Relaxed structures: Y2IrNi3Ga4

In Y2IrNi3Ga4, one Ni atom in 9 (4-fold site) was replaced by Co, Cu or Pt. All runs used one cell of 30 atoms, in which the atoms and the lattice relaxed.

Y2IrNi3Ga4 (C222), relaxed in PBEsol:
{"group": "C222", "cell": {"a": 5.644, "b": 5.659, "c": 10.063}, "sites": [["Ga", "2c", 0, 0.5, 0.5], ["Ga", "2d", 0, 0, 0.5], ["Ga", "4k", 0.25, 0.25, 0.8616], ["Ir", "2b", 0, 0.5, 0], ["Ni", "2a", 0, 0, 0], ["Ni", "4k", 0.25, 0.25, 0.6309], ["Y", "4k", 0.25, 0.25, 0.2522]]}

Y2IrNi3Ga4 (C222), relaxed in r2SCAN:
{"group": "C222", "cell": {"a": 5.749, "b": 5.763, "c": 9.882}, "sites": [["Ga", "2c", 0, 0.5, 0.5], ["Ga", "2d", 0, 0, 0.5], ["Ga", "4k", 0.25, 0.25, 0.8634], ["Ir", "2b", 0, 0.5, 0], ["Ni", "2a", 0, 0, 0], ["Ni", "4k", 0.25, 0.25, 0.6277], ["Y", "4k", 0.25, 0.25, 0.25]]}

Y2IrNi3Ga4 (C222), relaxed in HSE06:
{"group": "C222", "cell": {"a": 5.789, "b": 5.803, "c": 9.791}, "sites": [["Ga", "2c", 0, 0.5, 0.5], ["Ga", "2d", 0, 0, 0.5], ["Ga", "4k", 0.25, 0.25, 0.8642], ["Ir", "2b", 0, 0.5, 0], ["Ni", "2a", 0, 0, 0], ["Ni", "4k", 0.25, 0.25, 0.6259], ["Y", "4k", 0.25, 0.25, 0.2476]]}

Y2IrNi3Ga4 (C222), relaxed in HISS:
{"group": "C222", "cell": {"a": 5.775, "b": 5.789, "c": 9.728}, "sites": [["Ga", "2c", 0, 0.5, 0.5], ["Ga", "2d", 0, 0, 0.5], ["Ga", "4k", 0.25, 0.25, 0.8646], ["Ir", "2b", 0, 0.5, 0], ["Ni", "2a", 0, 0, 0], ["Ni", "4k", 0.25, 0.25, 0.6251], ["Y", "4k", 0.25, 0.25, 0.2475]]}

Co substituting for Ni (4-fold site) in Y2IrNi3Ga4 (C222), 1 in 9, relaxed in PBEsol:
{"group": "C222", "cell": {"a": 5.736, "b": 17.239, "c": 9.765}, "sites": [["Co", "2a", 0, 0, 0], ["Ga", "2c", 0, 0.5, 0.5], ["Ga", "2d", 0, 0, 0.5], ["Ga", "4h", 0, 0.1656, 0.5], ["Ga", "4h", 0, 0.3341, 0.5], ["Ga", "4k", 0.25, 0.25, 0.14], ["Ga", "8l", 0.2468, 0.0831, 0.8648], ["Ir", "2b", 0, 0.5, 0], ["Ir", "4g", 0, 0.1684, 0], ["Ni", "4g", 0, 0.3328, 0], ["Ni", "4k", 0.25, 0.25, 0.3756], ["Ni", "8l", 0.2494, 0.4171, 0.6281], ["Y", "4k", 0.25, 0.25, 0.7511], ["Y", "8l", 0.2498, 0.4177, 0.2465]]}

Co substituting for Ni (4-fold site) in Y2IrNi3Ga4 (C222), 1 in 9, relaxed in r2SCAN:
{"group": "C222", "cell": {"a": 5.791, "b": 17.406, "c": 9.747}, "sites": [["Co", "2a", 0, 0, 0], ["Ga", "2c", 0, 0.5, 0.5], ["Ga", "2d", 0, 0, 0.5], ["Ga", "4h", 0, 0.1657, 0.5], ["Ga", "4h", 0, 0.3341, 0.5], ["Ga", "4k", 0.25, 0.25, 0.1386], ["Ga", "8l", 0.2466, 0.0829, 0.8661], ["Ir", "2b", 0, 0.5, 0], ["Ir", "4g", 0, 0.1684, 0], ["Ni", "4g", 0, 0.3329, 0], ["Ni", "4k", 0.25, 0.25, 0.3765], ["Ni", "8l", 0.2494, 0.417, 0.627], ["Y", "4k", 0.25, 0.25, 0.7516], ["Y", "8l", 0.25, 0.4178, 0.2462]]}

Co substituting for Ni (4-fold site) in Y2IrNi3Ga4 (C222), 1 in 9, relaxed in HSE06:
{"group": "C222", "cell": {"a": 5.828, "b": 17.549, "c": 9.653}, "sites": [["Co", "2a", 0, 0, 0], ["Ga", "2c", 0, 0.5, 0.5], ["Ga", "2d", 0, 0, 0.5], ["Ga", "4h", 0, 0.1635, 0.5], ["Ga", "4h", 0, 0.3361, 0.5], ["Ga", "4k", 0.25, 0.25, 0.1429], ["Ga", "8l", 0.2457, 0.084, 0.8695], ["Ir", "2b", 0, 0.5, 0], ["Ir", "4g", 0, 0.1706, 0], ["Ni", "4g", 0, 0.3314, 0], ["Ni", "4k", 0.25, 0.25, 0.384], ["Ni", "8l", 0.249, 0.4179, 0.6277], ["Y", "4k", 0.25, 0.25, 0.7513], ["Y", "8l", 0.2497, 0.0812, 0.2417]]}

Cu substituting for Ni (4-fold site) in Y2IrNi3Ga4 (C222), 1 in 9, relaxed in PBEsol:
{"group": "C222", "cell": {"a": 5.609, "b": 16.85, "c": 10.228}, "sites": [["Cu", "2a", 0, 0, 0], ["Ga", "2c", 0, 0.5, 0.5], ["Ga", "2d", 0, 0, 0.5], ["Ga", "4h", 0, 0.1675, 0.5], ["Ga", "4h", 0, 0.3327, 0.5], ["Ga", "4k", 0.25, 0.25, 0.137], ["Ga", "8l", 0.2436, 0.4154, 0.8587], ["Ir", "2b", 0, 0.5, 0], ["Ir", "4g", 0, 0.165, 0], ["Ni", "4g", 0, 0.3332, 0], ["Ni", "4k", 0.25, 0.25, 0.3658], ["Ni", "8l", 0.25, 0.0838, 0.6313], ["Y", "4k", 0.25, 0.25, 0.7448], ["Y", "8l", 0.2488, 0.0842, 0.2572]]}

Cu substituting for Ni (4-fold site) in Y2IrNi3Ga4 (C222), 1 in 9, relaxed in r2SCAN:
{"group": "C222", "cell": {"a": 5.661, "b": 17.013, "c": 10.217}, "sites": [["Cu", "2a", 0, 0, 0], ["Ga", "2c", 0, 0.5, 0.5], ["Ga", "2d", 0, 0, 0.5], ["Ga", "4h", 0, 0.1677, 0.5], ["Ga", "4h", 0, 0.3326, 0.5], ["Ga", "4k", 0.25, 0.25, 0.1355], ["Ga", "8l", 0.2436, 0.4154, 0.8596], ["Ir", "2b", 0, 0.5, 0], ["Ir", "4g", 0, 0.165, 0], ["Ni", "4g", 0, 0.3334, 0], ["Ni", "4k", 0.25, 0.25, 0.3664], ["Ni", "8l", 0.25, 0.0839, 0.6304], ["Y", "4k", 0.25, 0.25, 0.7449], ["Y", "8l", 0.249, 0.0842, 0.2574]]}

Cu substituting for Ni (4-fold site) in Y2IrNi3Ga4 (C222), 1 in 9, relaxed in HSE06:
{"group": "C222", "cell": {"a": 5.659, "b": 17.019, "c": 10.28}, "sites": [["Cu", "2a", 0, 0, 0], ["Ga", "2c", 0, 0.5, 0.5], ["Ga", "2d", 0, 0, 0.5], ["Ga", "4h", 0, 0.1687, 0.5], ["Ga", "4h", 0, 0.3317, 0.5], ["Ga", "4k", 0.25, 0.25, 0.1317], ["Ga", "8l", 0.2424, 0.4158, 0.8594], ["Ir", "2b", 0, 0.5, 0], ["Ir", "4g", 0, 0.1637, 0], ["Ni", "4g", 0, 0.3345, 0], ["Ni", "4k", 0.25, 0.25, 0.3633], ["Ni", "8l", 0.2499, 0.0844, 0.63], ["Y", "4k", 0.25, 0.25, 0.7483], ["Y", "8l", 0.2484, 0.0846, 0.2571]]}

Pt substituting for Ni (4-fold site) in Y2IrNi3Ga4 (C222), 1 in 9, relaxed in PBEsol:
{"group": "C222", "cell": {"a": 5.717, "b": 17.198, "c": 9.904}, "sites": [["Ga", "2c", 0, 0.5, 0.5], ["Ga", "2d", 0, 0, 0.5], ["Ga", "4h", 0, 0.1647, 0.5], ["Ga", "4h", 0, 0.3354, 0.5], ["Ga", "4k", 0.25, 0.25, 0.1447], ["Ga", "8l", 0.2389, 0.4116, 0.8622], ["Ir", "2b", 0, 0.5, 0], ["Ir", "4g", 0, 0.1702, 0], ["Ni", "4g", 0, 0.3291, 0], ["Ni", "4k", 0.25, 0.25, 0.3777], ["Ni", "8l", 0.2498, 0.4178, 0.6295], ["Pt", "2a", 0, 0, 0], ["Y", "4k", 0.25, 0.25, 0.7445], ["Y", "8l", 0.2452, 0.0819, 0.2491]]}

Pt substituting for Ni (4-fold site) in Y2IrNi3Ga4 (C222), 1 in 9, relaxed in r2SCAN:
{"group": "C222", "cell": {"a": 5.787, "b": 17.407, "c": 9.838}, "sites": [["Ga", "2c", 0, 0.5, 0.5], ["Ga", "2d", 0, 0, 0.5], ["Ga", "4h", 0, 0.1652, 0.5], ["Ga", "4h", 0, 0.3349, 0.5], ["Ga", "4k", 0.25, 0.25, 0.1419], ["Ga", "8l", 0.2393, 0.4121, 0.8629], ["Ir", "2b", 0, 0.5, 0], ["Ir", "4g", 0, 0.1695, 0], ["Ni", "4g", 0, 0.3297, 0], ["Ni", "4k", 0.25, 0.25, 0.3782], ["Ni", "8l", 0.2496, 0.4174, 0.6272], ["Pt", "2a", 0, 0, 0], ["Y", "4k", 0.25, 0.25, 0.7469], ["Y", "8l", 0.2458, 0.0823, 0.2489]]}

Pt substituting for Ni (4-fold site) in Y2IrNi3Ga4 (C222), 1 in 9, relaxed in HSE06:
{"group": "C222", "cell": {"a": 5.815, "b": 17.493, "c": 9.78}, "sites": [["Ga", "2c", 0, 0.5, 0.5], ["Ga", "2d", 0, 0, 0.5], ["Ga", "4h", 0, 0.1658, 0.5], ["Ga", "4h", 0, 0.3342, 0.5], ["Ga", "4k", 0.25, 0.25, 0.1396], ["Ga", "8l", 0.2401, 0.4128, 0.8626], ["Ir", "2b", 0, 0.5, 0], ["Ir", "4g", 0, 0.1687, 0], ["Ni", "4g", 0, 0.3307, 0], ["Ni", "4k", 0.25, 0.25, 0.3783], ["Ni", "8l", 0.2493, 0.4171, 0.625], ["Pt", "2a", 0, 0, 0], ["Y", "4k", 0.25, 0.25, 0.7509], ["Y", "8l", 0.2459, 0.0824, 0.2475]]}

Pt substituting for Ni (4-fold site) in Y2IrNi3Ga4 (C222), 1 in 9, relaxed in HISS:
{"group": "C222", "cell": {"a": 5.802, "b": 17.453, "c": 9.717}, "sites": [["Ga", "2c", 0, 0.5, 0.5], ["Ga", "2d", 0, 0, 0.5], ["Ga", "4h", 0, 0.1662, 0.5], ["Ga", "4h", 0, 0.3336, 0.5], ["Ga", "4k", 0.25, 0.25, 0.1381], ["Ga", "8l", 0.2404, 0.4132, 0.8623], ["Ir", "2b", 0, 0.5, 0], ["Ir", "4g", 0, 0.1683, 0], ["Ni", "4g", 0, 0.3313, 0], ["Ni", "4k", 0.25, 0.25, 0.3781], ["Ni", "8l", 0.2491, 0.4168, 0.6234], ["Pt", "2a", 0, 0, 0], ["Y", "4k", 0.25, 0.25, 0.7517], ["Y", "8l", 0.2461, 0.0826, 0.2477]]}
